Relaxed structures: MoGe2

The amount of Cd in MoGe2 was varied, by putting it in place of one Ge atom in cells of 27, 15 and 6 atoms. In each cell the atoms and the lattice relaxed.

Cd substituting for Ge in MoGe2 (I4/mmm), 5.56% Cd, relaxed in r2SCAN (our DFT code):
{"group": "I4mm", "cell": {"a": 9.971, "c": 8.297}, "sites": [["Cd", "2a", 0, 0, 0.9959], ["Ge", "2a", 0, 0, 0.321], ["Ge", "8c", 0.1665, 0.1665, 0.5032], ["Ge", "8c", 0.1667, 0.1667, 0.8264], ["Ge", "8d", 0, 0.33, 0.007], ["Ge", "8d", 0, 0.335, 0.3306], ["Mo", "2a", 0, 0, 0.6537], ["Mo", "8c", 0.1722, 0.1722, 0.1737], ["Mo", "8d", 0, 0.3347, 0.6666]]}

Cd substituting for Ge in MoGe2 (I4/mmm), 5.56% Cd, relaxed in PBEsol (our DFT code):
{"group": "I4mm", "cell": {"a": 9.907, "c": 8.277}, "sites": [["Cd", "2a", 0, 0, 0.9964], ["Ge", "2a", 0, 0, 0.3212], ["Ge", "8c", 0.1664, 0.1664, 0.8271], ["Ge", "8c", 0.1665, 0.1665, 0.5029], ["Ge", "8d", 0, 0.3304, 0.0066], ["Ge", "8d", 0, 0.3348, 0.3306], ["Mo", "2a", 0, 0, 0.6545], ["Mo", "8c", 0.172, 0.172, 0.1732], ["Mo", "8d", 0, 0.3346, 0.6666]]}

Cd substituting for Ge in MoGe2 (I4/mmm), 5.56% Cd, relaxed in r2SCAN+SOC (our DFT code):
{"group": "I4mm", "cell": {"a": 9.971, "c": 8.294}, "sites": [["Cd", "2a", 0, 0, 0.9959], ["Ge", "2a", 0, 0, 0.321], ["Ge", "8c", 0.1665, 0.1665, 0.5032], ["Ge", "8c", 0.1667, 0.1667, 0.8265], ["Ge", "8d", 0, 0.3301, 0.0069], ["Ge", "8d", 0, 0.3349, 0.3305], ["Mo", "2a", 0, 0, 0.6537], ["Mo", "8c", 0.1722, 0.1722, 0.1736], ["Mo", "8d", 0, 0.3347, 0.6666]]}

Cd substituting for Ge in MoGe2 (I4/mmm), 5.56% Cd, relaxed in HSE06 (our DFT code):
{"group": "I4mm", "cell": {"a": 9.92, "c": 8.27}, "sites": [["Cd", "2a", 0, 0, 0.996], ["Ge", "2a", 0, 0, 0.3213], ["Ge", "8c", 0.1665, 0.1665, 0.5033], ["Ge", "8c", 0.1668, 0.1668, 0.8263], ["Ge", "8d", 0, 0.3301, 0.0069], ["Ge", "8d", 0, 0.3349, 0.3305], ["Mo", "2a", 0, 0, 0.6536], ["Mo", "8c", 0.1721, 0.1721, 0.1736], ["Mo", "8d", 0, 0.3346, 0.6666]]}

Cd substituting for Ge in MoGe2 (I4/mmm), 10% Cd, relaxed in r2SCAN (our DFT code):
{"group": "I4", "cell": {"a": 7.441, "c": 8.372}, "sites": [["Cd", "2a", 0, 0, 0.2705], ["Ge", "2a", 0, 0, 0.9444], ["Ge", "8c", 0.1009, 0.3013, 0.4384], ["Ge", "8c", 0.1047, 0.3013, 0.7615], ["Mo", "2a", 0, 0, 0.6117], ["Mo", "8c", 0.1032, 0.3098, 0.0934]]}

Cd substituting for Ge in MoGe2 (I4/mmm), 10% Cd, relaxed in PBEsol (our DFT code):
{"group": "I4", "cell": {"a": 7.393, "c": 8.35}, "sites": [["Cd", "2a", 0, 0, 0.2701], ["Ge", "2a", 0, 0, 0.9442], ["Ge", "8c", 0.1011, 0.3008, 0.4379], ["Ge", "8c", 0.1042, 0.3011, 0.7619], ["Mo", "2a", 0, 0, 0.6109], ["Mo", "8c", 0.1031, 0.3095, 0.0939]]}

Cd substituting for Ge in MoGe2 (I4/mmm), 10% Cd, relaxed in r2SCAN+SOC (our DFT code):
{"group": "I4", "cell": {"a": 7.441, "c": 8.371}, "sites": [["Cd", "2a", 0, 0, 0.2705], ["Ge", "2a", 0, 0, 0.9444], ["Ge", "8c", 0.1009, 0.3012, 0.4383], ["Ge", "8c", 0.1047, 0.3012, 0.7616], ["Mo", "2a", 0, 0, 0.6117], ["Mo", "8c", 0.1032, 0.3098, 0.0935]]}

Cd substituting for Ge in MoGe2 (I4/mmm), 10% Cd, relaxed in HSE06 (our DFT code):
{"group": "I4", "cell": {"a": 7.404, "c": 8.349}, "sites": [["Cd", "2a", 0, 0, 0.2703], ["Ge", "2a", 0, 0, 0.9443], ["Ge", "8c", 0.1007, 0.3015, 0.4385], ["Ge", "8c", 0.1044, 0.3012, 0.7615], ["Mo", "2a", 0, 0, 0.6119], ["Mo", "8c", 0.1033, 0.3097, 0.0934]]}

Cd substituting for Ge in MoGe2 (I4/mmm), 25% Cd, relaxed in r2SCAN (our DFT code):
6
Lattice="3.3272 3.3272 0 3.3162 -3.3162 0 1.6636 1.6636 -4.4079" pbc="T T T"
Mo 1.664 1.664 -4.337
Mo 4.985 1.669 -4.27
Ge 3.327 3.327 -3.1
Ge 3.322 0.005 -3.04
Cd 1.664 1.664 -1.518
Ge 4.985 1.669 -1.368

Cd substituting for Ge in MoGe2 (I4/mmm), 25% Cd, relaxed in PBEsol (our DFT code):
6
Lattice="3.3064 3.3064 0 3.2973 -3.2973 0 1.6532 1.6532 -4.3716" pbc="T T T"
Mo 1.653 1.653 -4.313
Mo 4.955 1.658 -4.247
Ge 3.306 3.306 -3.058
Ge 3.302 0.005 -3.001
Cd 1.653 1.653 -1.503
Ge 4.955 1.658 -1.364

Cd substituting for Ge in MoGe2 (I4/mmm), 25% Cd, relaxed in WC (GPAW):
6
Lattice="3.3121 3.3121 0 3.3041 -3.3041 0 1.6561 1.6561 -4.3838" pbc="T T T"
Mo 1.656 1.656 -4.322
Mo 4.964 1.66 -4.258
Ge 3.312 3.312 -3.073
Ge 3.308 0.004 -3.01
Cd 1.656 1.656 -1.507
Ge 4.964 1.66 -1.365

Cd substituting for Ge in MoGe2 (I4/mmm), 25% Cd, relaxed in r2SCAN+SOC (our DFT code):
6
Lattice="3.3275 3.3275 0 3.3166 -3.3166 0 1.6638 1.6638 -4.4052" pbc="T T T"
Mo 1.664 1.664 -4.335
Mo 4.986 1.669 -4.268
Ge 3.327 3.327 -3.097
Ge 3.322 0.005 -3.036
Cd 1.664 1.664 -1.517
Ge 4.986 1.669 -1.368

Cd substituting for Ge in MoGe2 (I4/mmm), 25% Cd, relaxed in HSE06 (our DFT code):
6
Lattice="3.3085 3.3085 0 3.2966 -3.2966 0 1.6542 1.6542 -4.4139" pbc="T T T"
Mo 1.654 1.654 -4.335
Mo 4.957 1.66 -4.268
Ge 3.303 0.006 -3.053
Ge 3.308 3.308 -3.108
Cd 1.654 1.654 -1.518
Ge 4.957 1.66 -1.373
